Mn3Ga2Al2 (C2/m)

The starting structure is a calculated one from the Alexandria database (agm005550969).

Our DFT code relaxed the cell in r2SCAN, with our DFT code's soft PAW datasets, plane waves to 500 eV, Gaussian smearing of 0.1 eV. That geometry also served for the hybrid HSE06 (our DFT code). A copy was also relaxed with PBEsol (our DFT code).

Computing times, on virtual CPUs of a shared AMD EPYC server
Method | k-points | One run
r2SCAN (our DFT code) | 10×10×6 | 2.6 min on 2 CPUs
r2SCAN (VASP) | 10×10×6 | not given
PBEsol (our DFT code) | 10×10×6 | 90 s on 1 CPU
r2SCAN (our DFT code, second run) | 10×10×6 | 76 s on 2 CPUs
HSE06 (our DFT code) | 10×10×6 | 82 s on 12 CPUs
HISS (our DFT code) | 10×10×6 | 2.2 min on 12 CPUs
PBEsol+DMFT (w2dynamics) | 10×10×6 | not given
One run is the wall time to compute the 7-atom cell from scratch, at fixed geometry with those k-points, plus any analysis of its bands, orbitals and charges, which differs between methods. DMFT's k-points and times are for primitive cells, which can have fewer atoms, and one run covers its bands and all the iterations of its loop.

r2SCAN tends to overstate a metal's moments. The formation energy's elemental references include antiferromagnetic fcc Mn. HSE06 tends to make a metal's bands too wide and its moments too large, so a GGA is often nearer to measurement. The density of states is a broadened average over interpolated bands, and can be 20% or more from the value at the Fermi level itself. Bulk Mn3Ga2Al2 was computed with parallel spins. At its relaxed geometry under PBEsol, the lower of two antiparallel starts ends within 15 meV per magnetic atom, so the true order is left open. That test may not hold for r2SCAN, which finds much larger moments.

The crystal is monoclinic (C2/m). Its primitive cell in POSCAR format:
Mn3Ga2Al2
1.0
4.2158 -1.8629 0.0107
4.2158 1.8629 0.0107
-1.2177 0 6.181
Al Mn Ga
2 3 2
Direct
0.1371 0.1371 0.4247
0.8629 0.8629 0.5753
0 0 0
0.427 0.427 0.2856
0.573 0.573 0.7144
0.2875 0.2875 0.8614
0.7125 0.7125 0.1386

At 0 K, PBEsol finds no imaginary vibration at the zone centre.

Property | r2SCAN | HSE06 | PBEsol
Formation energy (eV/atom) | −0.206 | n/a | −0.144
Spin moment per atom (μB) | 1.21 | 1.41 | 0.96
Volume per atom (Å³) | 13.88 | n/a | 13.09
Bulk modulus (GPa) | n/a | n/a | 133
Density of states at E_F (states/eV per atom) | 0.53 | 0.36 | 0.56

It has no band gap in r2SCAN, and the states at the Fermi level are mainly Mn d. It has none in HSE06 or HISS either. Dynamical mean-field theory (PBEsol+DMFT in w2dynamics; U = 6 eV and J = 0.76 eV on Mn d) describes the paramagnet at 600 K. Such results depend on U and J. The paramagnet is a bad metal, in which d electrons of Mn scatter too strongly to form quasiparticles, so it has no mass enhancement. It has unscreened d moments of up to 2.8 μB.